Relaxed structures from a DFT study of Ce on Si's site in Si (Fd-3m)

They can include metastable forms and reference structures, such as a clean host or a free molecule. Learned potentials proposed many of the starting structures, and made any amorphous part.

A periodic cell (CeSi127, charge -1, atomic moments summing to 0.9 μB), relaxed in r2SCAN:
128
Lattice="10.8887 -10.8887 0 10.8887 0 10.8887 0 -10.8887 10.8887" pbc="T T T"
Ce 11.987 -10.554 1.552
Si 10.017 -8.667 2.027
Si 7.433 -6.071 2.033
Si 4.73 -3.372 2.028
Si 2.876 -1.519 2.856
Si 8.82 -10.154 3.384
Si 6.116 -7.48 3.399
Si 3.408 -4.767 3.402
Si 11.537 -13.012 3.477
Si 10.199 -11.526 4.734
Si 12.891 -8.83 4.743
Si 7.463 -8.841 4.772
Si 4.757 -6.13 4.759
Si 10.203 -6.106 4.77
Si 2.063 -3.44 4.809
Si 7.49 -3.394 4.759
Si 4.809 -0.696 4.815
Si 8.843 -12.915 6.097
Si 6.109 -10.2 6.12
Si 11.567 -10.205 6.129
Si 3.391 -7.479 6.126
Si 8.84 -7.48 6.122
Si 6.122 -4.762 6.119
Si 11.57 -15.674 6.161
Si 14.3 -12.935 6.153
Si 10.199 -14.276 7.466
Si 7.48 -11.561 7.471
Si 12.931 -11.569 7.492
Si 4.755 -8.844 7.472
Si 10.202 -8.84 7.481
Si 15.639 -8.839 7.469
Si 2.028 -6.146 7.514
Si 7.48 -6.119 7.486
Si 12.922 -6.119 7.47
Si 4.769 -3.407 7.502
Si 10.204 -3.392 7.474
Si 7.518 -0.664 7.523
Si 8.831 -15.628 8.826
Si 6.113 -12.921 8.835
Si 11.558 -12.926 8.844
Si 3.388 -10.174 8.829
Si 8.839 -10.203 8.843
Si 14.287 -10.199 8.844
Si 6.111 -7.482 8.843
Si 11.565 -7.477 8.842
Si 8.842 -4.751 8.844
Si 11.56 -18.394 8.865
Si 14.288 -15.659 8.855
Si 17.022 -12.927 8.854
Si 10.191 -16.993 10.179
Si 7.467 -14.285 10.198
Si 12.921 -14.291 10.202
Si 10.198 -11.565 10.204
Si 15.65 -11.563 10.201
Si 4.753 -11.537 10.175
Si 1.969 -8.919 10.201
Si 7.474 -8.843 10.203
Si 12.925 -8.838 10.202
Si 18.356 -8.838 10.181
Si 4.756 -6.129 10.219
Si 10.202 -6.115 10.202
Si 15.645 -6.112 10.195
Si 7.491 -3.392 10.22
Si 12.893 -3.401 10.166
Si 10.306 -0.6 10.235
Si 14.248 -18.402 11.512
Si 8.744 -18.275 11.52
Si 3.384 -12.929 11.491
Si 19.766 -12.884 11.513
Si 11.555 -15.652 11.561
Si 6.087 -15.623 11.561
Si 17.01 -15.648 11.564
Si 8.833 -12.928 11.563
Si 14.283 -12.924 11.56
Si 6.115 -10.211 11.569
Si 11.561 -10.2 11.565
Si 17.009 -10.197 11.562
Si 8.839 -7.48 11.564
Si 14.286 -7.475 11.561
Si 11.571 -4.759 11.566
Si 12.918 -17.028 12.905
Si 10.199 -14.287 12.921
Si 15.646 -14.285 12.919
Si 7.479 -11.572 12.931
Si 12.923 -11.563 12.923
Si 18.387 -11.558 12.905
Si 4.742 -8.837 12.902
Si 10.199 -8.839 12.927
Si 15.645 -8.837 12.92
Si 7.478 -6.121 12.927
Si 12.931 -6.121 12.929
Si 10.191 -3.388 12.896
Si 11.515 -18.354 14.27
Si 16.998 -18.378 14.288
Si 14.274 -15.654 14.269
Si 8.841 -15.645 14.289
Si 19.736 -15.642 14.286
Si 6.121 -12.938 14.292
Si 11.558 -12.924 14.284
Si 17.012 -12.913 14.27
Si 8.837 -10.204 14.29
Si 14.282 -10.197 14.284
Si 11.563 -7.478 14.29
Si 14.364 -21.069 14.383
Si 15.639 -17.005 15.635
Si 12.92 -14.29 15.638
Si 18.364 -14.28 15.633
Si 10.202 -11.562 15.649
Si 15.645 -11.562 15.637
Si 12.92 -8.841 15.65
Si 7.474 -8.848 15.652
Si 10.207 -6.113 15.652
Si 14.276 -18.369 16.993
Si 19.728 -18.368 17.003
Si 11.556 -15.64 17.011
Si 17.002 -15.643 17.001
Si 8.84 -12.919 17.017
Si 14.278 -12.921 16.999
Si 11.561 -10.202 17.015
Si 17.042 -21.098 17.06
Si 18.362 -17.006 18.359
Si 15.638 -14.282 18.359
Si 12.923 -11.567 18.371
Si 10.195 -8.839 18.371
Si 16.99 -18.365 19.718
Si 14.278 -15.647 19.723
Si 11.531 -12.912 19.727
Si 19.772 -21.098 19.773

A periodic cell (CeSi53, charge -1, atomic moments summing to 0.9 μB), relaxed in r2SCAN:
54
Lattice="8.1665 -8.1665 0 8.1665 0 8.1665 0 -8.1665 8.1665" pbc="T T T"
Ce 8.045 -8.202 0.689
Si 4.847 -3.364 2.024
Si 2.244 -0.678 1.999
Si 7.527 -5.9 2.1
Si 8.943 -10.181 3.323
Si 6.187 -7.426 3.35
Si 3.461 -4.743 3.369
Si 7.563 -8.816 4.679
Si 4.779 -6.154 4.727
Si 10.281 -6.114 4.733
Si 2.046 -3.418 4.715
Si 7.542 -3.348 4.832
Si 4.843 -0.673 4.802
Si 8.92 -12.968 6.121
Si 6.202 -10.177 6.064
Si 11.585 -10.231 6.082
Si 3.397 -7.454 6.134
Si 8.905 -7.476 6.085
Si 6.145 -4.789 6.091
Si 6.747 -1.469 6.638
Si 7.549 -11.558 7.422
Si 10.244 -8.859 7.44
Si 4.817 -8.832 7.42
Si 7.519 -6.138 7.439
Si 4.642 -3.562 7.435
Si 1.86 -6.337 7.531
Si 12.992 -6.082 7.5
Si 10.309 -3.405 7.495
Si 11.451 -13.091 8.792
Si 6.179 -12.862 8.846
Si 14.141 -10.398 8.786
Si 3.519 -10.21 8.835
Si 8.89 -10.213 8.827
Si 6.163 -7.491 8.824
Si 11.6 -7.481 8.805
Si 8.893 -4.775 8.799
Si 7.527 -3.403 10.145
Si 10.247 -11.597 10.17
Si 7.523 -8.855 10.182
Si 12.973 -8.844 10.153
Si 4.774 -6.138 10.165
Si 10.254 -6.118 10.184
Si 14.326 -12.934 11.514
Si 11.614 -10.213 11.524
Si 8.889 -7.491 11.546
Si 11.636 -15.663 11.591
Si 8.913 -12.868 11.646
Si 6.188 -10.195 11.596
Si 12.995 -11.554 12.885
Si 10.273 -8.842 12.897
Si 7.535 -6.101 12.886
Si 14.335 -15.579 14.284
Si 11.645 -12.915 14.272
Si 8.977 -10.202 14.314

A periodic cell (CeSi127, charge +1, atomic moments summing to 0.9 μB), relaxed in r2SCAN:
128
Lattice="10.8887 -10.8887 0 10.8887 0 10.8887 0 -10.8887 10.8887" pbc="T T T"
Ce 11.522 -10.163 1.728
Si 7.475 -6.114 2.05
Si 4.813 -3.449 2.059
Si 2.511 -1.15 2.292
Si 9.668 -8.304 2.414
Si 11.587 -13.011 3.439
Si 6.115 -7.49 3.411
Si 3.403 -4.777 3.411
Si 8.747 -10.198 3.467
Si 10.24 -11.545 4.746
Si 12.908 -8.879 4.743
Si 7.426 -8.829 4.84
Si 4.765 -6.128 4.775
Si 10.191 -6.064 4.839
Si 2.062 -3.448 4.821
Si 7.492 -3.402 4.775
Si 4.811 -0.7 4.82
Si 8.856 -12.928 6.093
Si 14.302 -12.94 6.15
Si 11.572 -10.209 6.148
Si 3.401 -7.495 6.132
Si 6.128 -4.766 6.13
Si 11.568 -15.685 6.154
Si 6.086 -10.218 6.17
Si 8.838 -7.477 6.156
Si 10.219 -14.277 7.468
Si 7.505 -11.568 7.47
Si 12.939 -11.576 7.496
Si 15.64 -8.856 7.468
Si 4.737 -8.849 7.519
Si 10.206 -8.843 7.497
Si 2.047 -6.147 7.504
Si 7.479 -6.115 7.509
Si 12.931 -6.144 7.469
Si 4.776 -3.413 7.504
Si 10.213 -3.374 7.519
Si 7.509 -0.685 7.504
Si 8.848 -15.638 8.822
Si 6.15 -12.941 8.825
Si 11.597 -18.414 8.864
Si 14.296 -15.665 8.857
Si 11.57 -12.932 8.854
Si 17.027 -12.934 8.858
Si 3.365 -10.194 8.879
Si 8.851 -10.214 8.853
Si 14.294 -10.207 8.854
Si 6.117 -7.487 8.861
Si 11.577 -7.489 8.854
Si 8.85 -4.754 8.862
Si 10.248 -16.981 10.154
Si 7.497 -14.293 10.202
Si 12.94 -14.292 10.205
Si 10.213 -11.571 10.212
Si 15.655 -11.576 10.205
Si 4.804 -11.548 10.16
Si 12.934 -8.85 10.213
Si 18.346 -8.884 10.154
Si 7.492 -8.845 10.206
Si 4.763 -6.13 10.227
Si 10.21 -6.128 10.206
Si 15.655 -6.136 10.202
Si 7.493 -3.399 10.228
Si 12.915 -3.442 10.159
Si 1.947 -8.94 10.267
Si 10.306 -0.587 10.266
Si 8.755 -18.28 11.418
Si 3.539 -13.064 11.429
Si 14.258 -18.412 11.521
Si 19.775 -12.896 11.521
Si 6.139 -15.666 11.557
Si 17.017 -15.654 11.573
Si 11.567 -15.641 11.568
Si 8.851 -12.934 11.572
Si 14.293 -12.93 11.573
Si 6.142 -10.217 11.567
Si 11.573 -10.212 11.576
Si 17.005 -10.205 11.568
Si 8.856 -7.492 11.572
Si 14.296 -7.489 11.573
Si 11.581 -4.777 11.567
Si 12.941 -17.012 12.899
Si 10.214 -14.286 12.935
Si 15.656 -14.292 12.925
Si 7.499 -11.57 12.933
Si 12.934 -11.572 12.933
Si 18.376 -11.577 12.899
Si 10.214 -8.85 12.932
Si 15.649 -8.852 12.934
Si 4.769 -8.842 12.896
Si 7.492 -6.129 12.923
Si 12.933 -6.134 12.934
Si 10.205 -3.405 12.898
Si 14.373 -21.115 14.325
Si 17.018 -18.385 14.286
Si 14.289 -15.654 14.291
Si 19.747 -15.656 14.286
Si 8.852 -15.642 14.298
Si 6.142 -12.929 14.299
Si 11.573 -12.928 14.3
Si 17.018 -12.926 14.291
Si 8.857 -10.211 14.297
Si 14.291 -10.212 14.299
Si 11.575 -7.494 14.298
Si 11.563 -18.274 14.354
Si 15.659 -17.017 15.634
Si 18.38 -14.297 15.635
Si 7.492 -8.851 15.649
Si 10.214 -6.13 15.65
Si 12.934 -14.291 15.654
Si 10.217 -11.567 15.658
Si 15.654 -11.572 15.654
Si 12.931 -8.854 15.658
Si 17.047 -21.095 17.042
Si 14.29 -18.383 16.981
Si 19.743 -18.381 17.012
Si 17.018 -15.657 17.006
Si 8.858 -12.927 17.021
Si 14.294 -12.931 17.017
Si 11.574 -10.211 17.027
Si 11.579 -15.613 17.059
Si 18.38 -17.018 18.361
Si 15.658 -14.297 18.363
Si 12.937 -11.573 18.382
Si 10.21 -8.848 18.38
Si 17.001 -18.375 19.711
Si 14.304 -15.679 19.712
Si 19.777 -21.125 19.753
Si 11.56 -12.892 19.766

A periodic cell (CeSi53, charge +1, atomic moments summing to 0.9 μB), relaxed in r2SCAN:
54
Lattice="8.1665 -8.1665 0 8.1665 0 8.1665 0 -8.1665 8.1665" pbc="T T T"
Ce 7.813 -7.094 0.765
Si 1.899 -0.517 1.914
Si 4.612 -3.266 2.028
Si 6.946 -5.375 2.763
Si 8.925 -10.169 3.366
Si 3.395 -4.752 3.409
Si 6.106 -7.483 3.503
Si 7.453 -3.532 4.606
Si 4.769 -0.696 4.717
Si 7.559 -8.852 4.759
Si 10.324 -6.185 4.768
Si 4.702 -6.127 4.813
Si 2.038 -3.401 4.766
Si 6.166 -10.209 6.122
Si 11.587 -10.201 6.104
Si 3.39 -7.523 6.145
Si 8.881 -7.464 6.121
Si 6.136 -4.782 6.127
Si 8.926 -12.979 6.165
Si 7.477 -1.013 7.142
Si 10.263 -3.449 7.447
Si 7.554 -11.569 7.476
Si 4.78 -8.864 7.473
Si 10.244 -8.833 7.46
Si 2.06 -6.229 7.539
Si 13.016 -6.168 7.503
Si 7.507 -6.127 7.479
Si 4.788 -3.378 7.451
Si 11.615 -12.96 8.79
Si 8.884 -10.181 8.835
Si 14.357 -10.236 8.817
Si 3.281 -10.095 8.815
Si 6.137 -7.491 8.83
Si 11.594 -7.478 8.843
Si 8.875 -4.764 8.826
Si 6.023 -12.751 8.87
Si 10.323 -11.513 10.118
Si 7.507 -8.838 10.182
Si 13.012 -8.811 10.154
Si 4.793 -6.126 10.191
Si 10.227 -6.119 10.194
Si 7.553 -3.394 10.205
Si 11.586 -15.702 11.493
Si 9.1 -12.953 11.505
Si 14.348 -12.944 11.543
Si 6.126 -10.203 11.518
Si 11.681 -10.203 11.545
Si 8.877 -7.498 11.551
Si 13.015 -11.58 12.906
Si 10.27 -8.863 12.858
Si 7.547 -6.12 12.92
Si 8.962 -10.396 14.082
Si 14.338 -15.696 14.231
Si 11.677 -12.944 14.285

A periodic cell (CeSi53, charge +1, atomic moments summing to 0.9 μB), relaxed in r2SCAN:
54
Lattice="8.1665 -8.1665 0 8.1665 0 8.1665 0 -8.1665 8.1665" pbc="T T T"
Ce 7.806 -7.563 0.427
Si 1.953 -0.645 1.838
Si 4.81 -3.391 2.025
Si 7.433 -5.728 2.427
Si 8.944 -10.217 3.328
Si 6.208 -7.499 3.409
Si 3.459 -4.78 3.368
Si 4.646 -0.675 4.619
Si 7.592 -8.882 4.717
Si 4.825 -6.127 4.724
Si 2.065 -3.444 4.719
Si 10.27 -6.115 4.771
Si 7.462 -3.21 4.936
Si 8.951 -13.006 6.125
Si 6.223 -10.223 6.099
Si 11.59 -10.246 6.08
Si 3.495 -7.471 6.124
Si 8.902 -7.496 6.1
Si 6.163 -4.79 6.135
Si 7.025 -1.397 6.729
Si 7.592 -11.596 7.44
Si 4.841 -8.874 7.446
Si 10.256 -8.875 7.442
Si 2.044 -6.28 7.501
Si 7.542 -6.152 7.464
Si 13.046 -6.191 7.486
Si 4.706 -3.5 7.464
Si 10.375 -3.454 7.504
Si 11.532 -13.022 8.825
Si 6.197 -12.902 8.834
Si 14.289 -10.354 8.791
Si 8.905 -10.219 8.833
Si 6.167 -7.501 8.824
Si 11.623 -7.519 8.806
Si 8.919 -4.785 8.802
Si 3.47 -10.174 8.858
Si 13.038 -8.837 10.136
Si 10.285 -11.551 10.185
Si 7.535 -8.857 10.173
Si 4.778 -6.161 10.173
Si 10.278 -6.141 10.162
Si 7.562 -3.439 10.171
Si 11.456 -15.655 11.434
Si 14.344 -12.98 11.517
Si 11.71 -10.221 11.526
Si 8.918 -7.507 11.521
Si 6.144 -10.166 11.551
Si 8.975 -12.725 11.753
Si 10.375 -8.8 12.837
Si 13.048 -11.592 12.897
Si 7.566 -6.151 12.885
Si 14.249 -15.721 14.093
Si 11.713 -12.966 14.272
Si 9.172 -10.155 14.306

A periodic cell (CeSi53, charge +2, net moment 2 μB), relaxed in HSE06:
54
Lattice="8.1665 -8.1665 0 8.1665 0 8.1665 0 -8.1665 8.1665" pbc="T T T"
Ce 8.722 -7.357 1.784
Si 2.444 -1.09 2.09
Si 4.932 -3.572 2.181
Si 6.782 -5.426 2.441
Si 8.862 -10.256 3.357
Si 5.97 -7.449 3.431
Si 3.371 -4.831 3.451
Si 7.529 -8.782 4.667
Si 10.141 -6.172 4.66
Si 2.049 -3.416 4.776
Si 4.782 -0.685 4.772
Si 4.663 -6.149 4.905
Si 7.509 -3.304 4.903
Si 6.137 -10.188 5.985
Si 8.865 -13.001 6.108
Si 11.584 -10.217 6.114
Si 8.838 -7.477 6.111
Si 6.108 -4.748 6.147
Si 3.313 -7.549 6.229
Si 7.558 -11.489 7.339
Si 12.86 -6.192 7.34
Si 4.833 -8.875 7.44
Si 10.216 -8.847 7.436
Si 10.236 -3.479 7.435
Si 7.481 -6.12 7.464
Si 4.757 -3.39 7.506
Si 1.854 -6.28 7.563
Si 7.649 -0.495 7.561
Si 6.143 -12.939 8.514
Si 3.65 -10.461 8.726
Si 11.502 -12.989 8.764
Si 8.847 -10.188 8.81
Si 14.356 -10.139 8.766
Si 6.146 -7.504 8.826
Si 11.553 -7.478 8.811
Si 8.863 -4.785 8.827
Si 10.216 -11.56 10.128
Si 12.925 -8.849 10.128
Si 4.76 -6.12 10.12
Si 7.483 -3.397 10.124
Si 7.506 -8.845 10.187
Si 10.204 -6.143 10.189
Si 11.615 -15.671 11.513
Si 14.303 -12.942 11.49
Si 11.564 -10.199 11.526
Si 8.809 -12.779 11.591
Si 6.192 -10.18 11.614
Si 8.856 -7.496 11.565
Si 12.941 -11.58 12.823
Si 10.219 -8.859 12.909
Si 7.481 -6.118 12.872
Si 11.549 -12.949 14.148
Si 14.365 -15.671 14.272
Si 8.91 -10.124 14.394

A periodic cell (CeSi53, charge +1, net moment 1 μB), relaxed in HSE06:
54
Lattice="8.1665 -8.1665 0 8.1665 0 8.1665 0 -8.1665 8.1665" pbc="T T T"
Ce 8.953 -7.603 1.809
Si 4.622 -3.276 2.122
Si 7.033 -5.691 2.171
Si 2.695 -1.351 2.454
Si 6.05 -7.478 3.389
Si 3.353 -4.788 3.43
Si 8.862 -10.362 3.451
Si 7.527 -8.819 4.682
Si 10.162 -6.188 4.676
Si 4.73 -6.124 4.786
Si 7.466 -3.384 4.785
Si 2.022 -3.504 4.881
Si 4.854 -0.675 4.889
Si 6.131 -10.199 6.019
Si 11.575 -10.231 6.144
Si 3.328 -7.461 6.125
Si 8.844 -7.501 6.115
Si 6.106 -4.762 6.123
Si 8.815 -13.016 6.212
Si 7.476 -11.518 7.434
Si 4.812 -8.791 7.368
Si 7.477 -6.129 7.45
Si 12.866 -6.125 7.438
Si 10.138 -3.469 7.364
Si 10.206 -8.859 7.47
Si 4.76 -3.418 7.506
Si 1.895 -6.29 7.57
Si 7.642 -0.561 7.573
Si 3.404 -10.226 8.576
Si 5.925 -12.741 8.718
Si 11.509 -12.995 8.754
Si 8.827 -10.2 8.838
Si 14.339 -10.17 8.755
Si 6.133 -7.498 8.825
Si 11.546 -7.481 8.838
Si 8.844 -4.785 8.825
Si 10.211 -11.587 10.138
Si 12.933 -8.866 10.138
Si 4.756 -6.124 10.139
Si 7.468 -3.413 10.142
Si 7.482 -8.84 10.2
Si 10.185 -6.136 10.199
Si 14.289 -12.948 11.537
Si 11.554 -10.209 11.515
Si 11.71 -15.693 11.617
Si 8.822 -12.877 11.553
Si 6.131 -10.171 11.6
Si 8.832 -7.487 11.579
Si 12.916 -11.574 12.852
Si 10.207 -8.861 12.898
Si 7.467 -6.124 12.927
Si 11.541 -12.96 14.181
Si 8.808 -10.155 14.286
Si 14.366 -15.636 14.389

A periodic cell (CeSi53), relaxed in HSE06:
54
Lattice="8.1665 -8.1665 0 8.1665 0 8.1665 0 -8.1665 8.1665" pbc="T T T"
Ce 9.059 -7.725 1.729
Si 7.131 -5.778 2.105
Si 4.608 -3.268 2.058
Si 2.797 -1.442 2.649
Si 6.072 -7.465 3.372
Si 3.373 -4.774 3.406
Si 8.839 -10.338 3.479
Si 7.499 -8.815 4.704
Si 10.155 -6.148 4.703
Si 4.733 -6.131 4.754
Si 7.472 -3.385 4.753
Si 2.022 -3.507 4.861
Si 4.846 -0.676 4.855
Si 6.109 -10.194 6.044
Si 11.565 -10.221 6.13
Si 8.836 -7.49 6.118
Si 3.339 -7.444 6.106
Si 6.107 -4.762 6.102
Si 8.818 -13.01 6.201
Si 7.457 -11.538 7.433
Si 4.772 -8.789 7.384
Si 12.881 -6.113 7.432
Si 10.133 -3.431 7.38
Si 10.197 -8.855 7.47
Si 1.909 -6.278 7.546
Si 7.466 -6.122 7.456
Si 4.756 -3.413 7.486
Si 7.627 -0.575 7.532
Si 3.328 -10.157 8.631
Si 5.932 -12.76 8.748
Si 14.331 -10.169 8.749
Si 11.512 -12.985 8.752
Si 8.815 -10.207 8.826
Si 6.115 -7.496 8.824
Si 11.549 -7.473 8.825
Si 8.84 -4.771 8.824
Si 10.201 -11.586 10.137
Si 12.936 -8.853 10.136
Si 4.742 -6.123 10.149
Si 7.469 -3.397 10.15
Si 7.469 -8.847 10.194
Si 10.189 -6.127 10.193
Si 8.811 -12.889 11.539
Si 14.281 -12.938 11.538
Si 11.548 -10.2 11.504
Si 11.676 -15.654 11.646
Si 6.11 -10.197 11.571
Si 8.825 -7.483 11.561
Si 12.907 -11.562 12.856
Si 10.2 -8.851 12.891
Si 7.465 -6.121 12.918
Si 11.536 -12.932 14.208
Si 8.794 -10.167 14.264
Si 14.351 -15.641 14.368

A periodic cell (CeSi53, charge -1, net moment 1 μB), relaxed in HSE06:
54
Lattice="8.1665 -8.1665 0 8.1665 0 8.1665 0 -8.1665 8.1665" pbc="T T T"
Ce 9.332 -7.747 1.6
Si 7.293 -5.907 1.982
Si 4.702 -3.306 1.999
Si 2.906 -1.516 2.879
Si 6.103 -7.402 3.346
Si 3.421 -4.736 3.38
Si 8.812 -10.238 3.458
Si 7.476 -8.76 4.704
Si 4.75 -6.111 4.731
Si 10.171 -6.084 4.721
Si 7.508 -3.359 4.745
Si 2.077 -3.403 4.783
Si 4.875 -0.674 4.854
Si 8.863 -12.918 6.122
Si 6.114 -10.153 6.064
Si 8.85 -7.458 6.116
Si 3.382 -7.413 6.094
Si 6.124 -4.738 6.089
Si 11.592 -10.19 6.15
Si 7.482 -11.517 7.414
Si 4.76 -8.773 7.422
Si 12.924 -6.089 7.426
Si 10.177 -3.37 7.426
Si 10.216 -8.821 7.475
Si 1.943 -6.187 7.451
Si 7.48 -6.091 7.462
Si 4.787 -3.387 7.49
Si 7.661 -0.54 7.543
Si 11.528 -12.95 8.741
Si 6.017 -12.785 8.753
Si 8.837 -10.189 8.82
Si 3.353 -10.122 8.751
Si 14.35 -10.135 8.751
Si 6.124 -7.467 8.836
Si 11.58 -7.444 8.819
Si 8.858 -4.736 8.83
Si 10.213 -11.569 10.146
Si 12.96 -8.82 10.145
Si 7.489 -8.829 10.193
Si 4.734 -6.104 10.161
Si 10.22 -6.098 10.19
Si 7.48 -3.358 10.155
Si 8.801 -12.885 11.519
Si 14.287 -12.908 11.538
Si 11.563 -10.17 11.503
Si 6.128 -10.198 11.559
Si 8.85 -7.457 11.554
Si 11.684 -15.616 11.702
Si 12.92 -11.527 12.868
Si 10.219 -8.825 12.9
Si 7.488 -6.091 12.906
Si 11.558 -12.888 14.24
Si 8.819 -10.149 14.279
Si 14.383 -15.626 14.362

A periodic cell (CeSi53, charge -2, net moment 2 μB), relaxed in HSE06:
54
Lattice="8.1665 -8.1665 0 8.1665 0 8.1665 0 -8.1665 8.1665" pbc="T T T"
Ce 8.29 -7.061 1.53
Si 2.166 -0.772 1.886
Si 4.839 -3.481 1.993
Si 6.635 -5.246 2.931
Si 8.925 -10.195 3.316
Si 3.403 -4.745 3.393
Si 6.033 -7.497 3.544
Si 7.54 -8.864 4.705
Si 10.245 -6.193 4.699
Si 2.019 -3.405 4.733
Si 4.796 -0.65 4.727
Si 4.682 -6.096 4.848
Si 7.475 -3.365 4.808
Si 8.91 -12.971 6.12
Si 6.168 -10.23 6.076
Si 11.591 -10.209 6.083
Si 8.87 -7.502 6.105
Si 3.349 -7.493 6.174
Si 6.113 -4.745 6.161
Si 7.519 -11.602 7.433
Si 4.788 -8.875 7.426
Si 12.97 -6.167 7.421
Si 10.244 -3.436 7.412
Si 10.229 -8.864 7.465
Si 1.901 -6.272 7.531
Si 7.499 -6.135 7.465
Si 4.757 -3.383 7.51
Si 7.656 -0.571 7.479
Si 11.518 -12.988 8.744
Si 14.37 -10.151 8.737
Si 6.193 -13.023 8.764
Si 3.496 -10.312 8.774
Si 8.846 -10.231 8.822
Si 6.126 -7.507 8.817
Si 11.592 -7.48 8.815
Si 8.874 -4.763 8.81
Si 7.504 -3.373 10.147
Si 10.215 -11.607 10.163
Si 7.484 -8.865 10.188
Si 12.993 -8.83 10.154
Si 4.744 -6.129 10.151
Si 10.223 -6.125 10.181
Si 11.582 -15.729 11.491
Si 14.315 -12.943 11.502
Si 11.594 -10.208 11.519
Si 6.112 -10.225 11.561
Si 8.855 -7.495 11.551
Si 8.897 -12.882 11.678
Si 12.951 -11.589 12.875
Si 10.231 -8.864 12.898
Si 7.493 -6.121 12.909
Si 11.595 -12.986 14.236
Si 14.348 -15.711 14.284
Si 8.865 -10.196 14.304

A periodic cell (CeSi53), relaxed in HSE06:
54
Lattice="8.1665 -8.1665 0 8.1665 0 8.1665 0 -8.1665 8.1665" pbc="T T T"
Ce 9.079 -7.776 1.71
Si 7.213 -5.852 2.015
Si 4.585 -3.244 2.034
Si 2.798 -1.448 2.723
Si 6.084 -7.452 3.352
Si 3.372 -4.758 3.393
Si 8.825 -10.338 3.493
Si 7.486 -8.799 4.707
Si 4.731 -6.119 4.734
Si 10.14 -6.143 4.704
Si 7.463 -3.381 4.729
Si 2.026 -3.505 4.866
Si 4.841 -0.676 4.858
Si 6.105 -10.197 6.052
Si 11.569 -10.223 6.138
Si 8.833 -7.489 6.123
Si 3.348 -7.439 6.099
Si 6.108 -4.759 6.09
Si 8.826 -13.018 6.213
Si 7.456 -11.545 7.438
Si 4.765 -8.785 7.392
Si 12.89 -6.113 7.437
Si 10.129 -3.425 7.389
Si 10.2 -8.855 7.472
Si 7.462 -6.117 7.453
Si 4.76 -3.416 7.484
Si 7.656 -0.571 7.547
Si 1.905 -6.308 7.562
Si 3.266 -10.094 8.646
Si 11.509 -12.987 8.749
Si 14.334 -10.167 8.746
Si 5.927 -12.755 8.767
Si 8.816 -10.208 8.826
Si 6.115 -7.493 8.825
Si 11.553 -7.474 8.826
Si 8.837 -4.772 8.825
Si 10.204 -11.586 10.137
Si 12.94 -8.855 10.136
Si 4.742 -6.116 10.144
Si 7.465 -3.395 10.147
Si 7.469 -8.846 10.194
Si 10.19 -6.128 10.193
Si 8.805 -12.902 11.521
Si 11.547 -10.196 11.504
Si 14.281 -12.936 11.55
Si 6.093 -10.193 11.56
Si 8.826 -7.484 11.563
Si 11.675 -15.644 11.651
Si 12.901 -11.558 12.86
Si 10.201 -8.852 12.896
Si 7.468 -6.124 12.927
Si 11.539 -12.932 14.215
Si 8.79 -10.175 14.259
Si 14.359 -15.65 14.379

A periodic cell (CeSi53, charge -1, net moment 1 μB), relaxed in HSE06:
54
Lattice="8.1665 -8.1665 0 8.1665 0 8.1665 0 -8.1665 8.1665" pbc="T T T"
Ce 9.106 -7.961 1.653
Si 7.244 -5.882 1.989
Si 4.614 -3.284 2.03
Si 2.842 -1.442 2.768
Si 6.114 -7.458 3.344
Si 3.391 -4.783 3.408
Si 8.851 -10.355 3.533
Si 7.508 -8.811 4.709
Si 4.761 -6.146 4.747
Si 10.146 -6.119 4.712
Si 7.481 -3.392 4.729
Si 4.816 -0.673 4.838
Si 2.04 -3.532 4.883
Si 6.101 -10.176 6.062
Si 11.574 -10.229 6.141
Si 8.826 -7.467 6.123
Si 3.344 -7.439 6.113
Si 6.109 -4.751 6.098
Si 8.814 -13.021 6.208
Si 7.451 -11.54 7.433
Si 4.742 -8.804 7.418
Si 12.867 -6.094 7.415
Si 10.129 -3.392 7.396
Si 10.193 -8.844 7.464
Si 7.459 -6.112 7.468
Si 4.766 -3.411 7.506
Si 7.601 -0.526 7.484
Si 1.885 -6.3 7.562
Si 3.257 -10.122 8.694
Si 14.344 -10.136 8.739
Si 11.502 -12.992 8.752
Si 5.951 -12.789 8.754
Si 8.816 -10.206 8.824
Si 6.097 -7.49 8.825
Si 11.553 -7.466 8.818
Si 8.838 -4.759 8.815
Si 10.203 -11.585 10.146
Si 12.943 -8.845 10.14
Si 7.492 -3.362 10.144
Si 7.461 -8.844 10.19
Si 4.735 -6.116 10.161
Si 10.188 -6.121 10.184
Si 8.799 -12.915 11.509
Si 14.283 -12.907 11.523
Si 11.552 -10.193 11.506
Si 6.096 -10.203 11.565
Si 8.824 -7.48 11.561
Si 11.649 -15.603 11.69
Si 12.904 -11.553 12.871
Si 10.202 -8.849 12.898
Si 7.455 -6.105 12.901
Si 11.505 -12.907 14.223
Si 14.308 -15.621 14.325
Si 8.774 -10.159 14.26
